Relaxed structures: La4RhO7

One point defect at a time was put into La4RhO7: O vacancy (site 3 of 4); La interstitial; H interstitial. The perfect cell has 36 atoms. Its lattice was held, and the atoms relaxed.

La4RhO7 (C2/m), relaxed in r2SCAN:
{"group": "C2/m", "cell": {"a": 13.611, "b": 3.949, "c": 9.464, "beta": 133.25}, "sites": [["La", "4i", 0.0837, 0.5, 0.3859], ["La", "4i", 0.2495, 0.5, 0.1585], ["O", "2b", 0, 0.5, 0], ["O", "4i", 0.0899, 0, 0.8934], ["O", "4i", 0.1278, 0.5, 0.6911], ["O", "4i", 0.2056, 0, 0.5577], ["Rh", "2a", 0, 0, 0]]}

La4RhO7 (C2/m), relaxed in PBEsol:
{"group": "C2/m", "cell": {"a": 13.479, "b": 3.915, "c": 9.354, "beta": 133.14}, "sites": [["La", "4i", 0.0839, 0.5, 0.3859], ["La", "4i", 0.2492, 0.5, 0.1577], ["O", "2b", 0, 0.5, 0], ["O", "4i", 0.09, 0, 0.893], ["O", "4i", 0.1277, 0.5, 0.6903], ["O", "4i", 0.206, 0, 0.5578], ["Rh", "2a", 0, 0, 0]]}

A neutral O vacancy (site 3 of 4) in La4RhO7 (C2/m), 36-atom cell, relaxed in r2SCAN:
35
Lattice="6.8057 -5.924 0.0245 6.8057 5.924 0.0245 0.296 -5.924 6.8938" pbc="T T T"
Rh 6.77 -1.975 0.114
O 6.636 -3.96 0.166
O 6.636 0.01 0.166
O 11.676 -0.056 0.792
O 4.87 2.031 0.767
O 4.837 -1.975 0.917
La 2.354 -1.975 1.112
La 8.994 -3.895 1.154
La 8.994 -0.054 1.154
O 2.955 -4.042 2.172
O 9.876 -1.975 2.209
O 2.955 0.093 2.172
La 5.38 -4.108 2.476
La 5.38 0.159 2.476
La 12.26 -1.975 2.704
O 1.166 -1.975 3.087
O 7.763 -3.804 3.171
O 7.763 -0.145 3.171
O 5.996 -5.937 3.816
O 12.801 -3.936 3.84
La 8.477 -5.912 4.28
La 1.672 -3.962 4.255
La 8.658 -1.975 4.381
O 4.264 -3.767 4.645
O 11.07 -6.106 4.67
O 10.93 -1.975 4.863
La 4.8 -5.829 5.795
La 11.606 -4.044 5.82
La 4.748 -1.975 6
O 2.302 -5.771 6.105
O 9.108 -4.102 6.129
O 9.042 -7.899 6.216
O 7.347 -1.975 6.596
Rh 7.135 -3.943 6.858
Rh 7.135 -0.006 6.858

A neutral O vacancy (site 3 of 4) in La4RhO7 (C2/m), 36-atom cell, relaxed in PBEsol:
35
Lattice="6.7394 -5.8722 0.0371 6.7394 5.8722 0.0371 0.3061 -5.8722 6.828" pbc="T T T"
Rh 6.711 -1.957 0.122
O 6.562 -3.927 0.19
O 6.562 0.012 0.19
O 11.566 -0.053 0.812
O 4.826 2.011 0.775
O 4.793 -1.957 0.893
La 2.334 -1.957 1.096
La 8.915 -3.865 1.153
La 8.915 -0.049 1.153
O 2.935 -4 2.158
O 9.784 -1.957 2.2
O 2.935 0.085 2.158
La 5.337 -4.069 2.467
La 5.337 0.154 2.467
La 12.153 -1.957 2.699
O 1.155 -1.957 3.059
O 7.7 -3.778 3.152
O 7.7 -0.137 3.152
O 5.951 -5.88 3.792
O 12.69 -3.907 3.829
La 1.662 -3.927 4.218
La 8.401 -5.86 4.255
La 8.581 -1.957 4.347
O 4.219 -3.743 4.615
O 10.959 -6.044 4.652
O 10.84 -1.957 4.818
La 4.759 -5.783 5.755
La 11.498 -4.004 5.792
La 4.71 -1.957 5.957
O 2.284 -5.737 6.056
O 9.024 -4.05 6.094
O 8.965 -7.83 6.171
O 7.289 -1.957 6.533
Rh 7.074 -3.905 6.808
Rh 7.074 -0.009 6.808

A neutral La interstitial in La4RhO7 (C2/m), 36-atom cell, relaxed in r2SCAN:
37
Lattice="6.8057 -5.924 0.0245 6.8057 5.924 0.0245 0.296 -5.924 6.8938" pbc="T T T"
Rh 6.802 -1.91 0.044
O 6.756 0.131 0.094
O 6.591 -3.888 0.402
La 2.541 -1.897 0.825
O 4.904 -1.867 0.839
O 4.652 2.149 0.768
O 11.66 -0.136 0.862
La 9.208 -0.105 1.01
La 8.957 -3.891 1.236
La 6.895 2.173 1.152
O 3.032 -3.941 2.003
O 3.072 -0.025 2.047
O 9.732 -1.926 2.335
La 5.392 -3.933 2.605
O 1.003 -2.146 2.724
La 5.383 -0.146 2.737
La 11.982 -1.737 2.961
O 7.849 0.136 2.969
O 7.981 -4.004 3.374
O 12.654 -3.874 3.73
O 6.005 -2.011 3.824
La 8.734 -6.429 4.085
O 6.074 -5.82 4.056
La 1.732 -4.024 4.325
La 8.404 -1.867 4.373
O 4.034 -3.928 4.685
O 10.939 -5.983 4.813
O 10.817 -1.874 5.01
Rh 7.395 -4.674 5.243
La 11.678 -3.988 5.853
La 4.882 -2.034 5.874
La 4.743 -5.76 6
O 2.22 -5.713 6.112
O 9.083 -7.979 6.168
O 9.045 -3.931 6.281
O 7.22 -1.934 6.677
Rh 7.088 -11.796 6.901

A neutral La interstitial in La4RhO7 (C2/m), 36-atom cell, relaxed in PBEsol:
37
Lattice="6.7394 -5.8722 0.0371 6.7394 5.8722 0.0371 0.3061 -5.8722 6.828" pbc="T T T"
Rh 6.743 -1.896 0.048
O 6.692 0.119 0.107
O 6.515 -3.85 0.416
La 2.512 -1.882 0.817
O 4.864 -1.858 0.83
O 4.605 2.126 0.776
O 11.554 -0.119 0.868
La 9.121 -0.103 1.012
La 8.869 -3.857 1.238
La 6.835 2.148 1.159
O 2.993 -3.907 1.996
O 3.049 -0.025 2.032
O 9.645 -1.91 2.326
La 5.342 -3.9 2.599
O 0.995 -2.122 2.701
La 5.342 -0.142 2.716
La 11.882 -1.719 2.947
O 7.778 0.122 2.956
O 7.902 -3.974 3.354
O 12.549 -3.842 3.719
O 5.958 -1.994 3.802
O 6.032 -5.772 4.032
La 8.658 -6.378 4.067
La 1.715 -3.987 4.283
La 8.334 -1.847 4.351
O 4.004 -3.896 4.648
O 10.845 -5.929 4.785
O 10.727 -1.859 4.972
Rh 7.321 -4.625 5.209
La 11.572 -3.949 5.823
La 4.843 -2.021 5.833
La 4.703 -5.714 5.963
O 9.009 -7.916 6.125
O 2.209 -5.667 6.055
O 8.958 -3.883 6.229
O 7.159 -1.904 6.64
Rh 7.033 -11.682 6.843

A neutral H interstitial in La4RhO7 (C2/m), 36-atom cell, relaxed in r2SCAN:
37
Lattice="6.8057 -5.924 0.0245 6.8057 5.924 0.0245 0.296 -5.924 6.8938" pbc="T T T"
Rh 6.831 -5.908 0.045
Rh 6.831 1.959 0.045
O 6.822 3.949 0.038
O 6.823 -3.941 0.058
Rh 6.818 -1.975 0.05
O 6.823 -0.008 0.058
O 4.844 -1.975 0.676
O 4.878 1.976 0.748
O 11.683 -0.002 0.773
La 2.401 -1.975 1.125
La 9.162 -3.925 1.217
La 9.162 -0.025 1.217
O 3.049 -3.971 2.188
O 3.049 0.022 2.188
O 9.963 -1.975 2.359
La 12.481 -1.975 2.516
La 5.427 -3.984 2.665
La 5.427 0.034 2.665
O 1.198 -1.975 3.113
O 7.909 -3.928 3.171
O 7.909 -0.021 3.171
O 5.979 -5.965 3.837
O 5.916 -1.975 3.842
H 10.474 -1.975 3.766
O 12.785 -3.908 3.861
La 8.491 -5.905 4.337
La 1.685 -3.968 4.313
La 8.226 -1.975 4.444
O 10.779 -1.975 4.739
O 10.878 -5.914 4.806
O 4.073 -3.959 4.782
La 4.789 -5.882 5.831
La 4.725 -1.975 5.838
La 11.594 -3.991 5.856
O 2.264 -5.916 6.212
O 9.07 -3.958 6.236
O 9.083 -7.899 6.301

A neutral H interstitial in La4RhO7 (C2/m), 36-atom cell, relaxed in PBEsol:
37
Lattice="6.7394 -5.8722 0.0371 6.7394 5.8722 0.0371 0.3061 -5.8722 6.828" pbc="T T T"
Rh 6.761 -5.858 0.062
O 6.756 -3.908 0.073
Rh 6.752 -1.957 0.065
O 6.756 -0.007 0.073
Rh 6.761 1.943 0.062
O 6.753 3.915 0.058
O 4.8 -1.957 0.687
O 11.568 -0.001 0.793
O 4.829 1.959 0.756
La 2.381 -1.957 1.121
La 9.075 -3.897 1.216
La 9.075 -0.018 1.216
O 3.02 -3.936 2.181
O 3.02 0.021 2.181
O 9.863 -1.957 2.364
La 12.372 -1.957 2.526
La 5.386 -3.946 2.649
La 5.386 0.031 2.649
O 1.193 -1.957 3.093
O 7.837 -3.891 3.156
O 7.837 -0.024 3.156
H 10.346 -1.957 3.672
O 5.943 -5.909 3.812
O 12.683 -3.878 3.849
O 5.868 -1.957 3.818
La 8.414 -5.851 4.315
La 1.675 -3.936 4.278
La 8.157 -1.957 4.43
O 4.047 -3.928 4.741
O 10.691 -1.957 4.685
O 10.786 -5.859 4.778
La 4.748 -5.844 5.781
La 11.488 -3.943 5.818
La 4.689 -1.957 5.797
O 2.253 -5.867 6.159
O 8.992 -3.92 6.196
O 9.006 -7.83 6.259
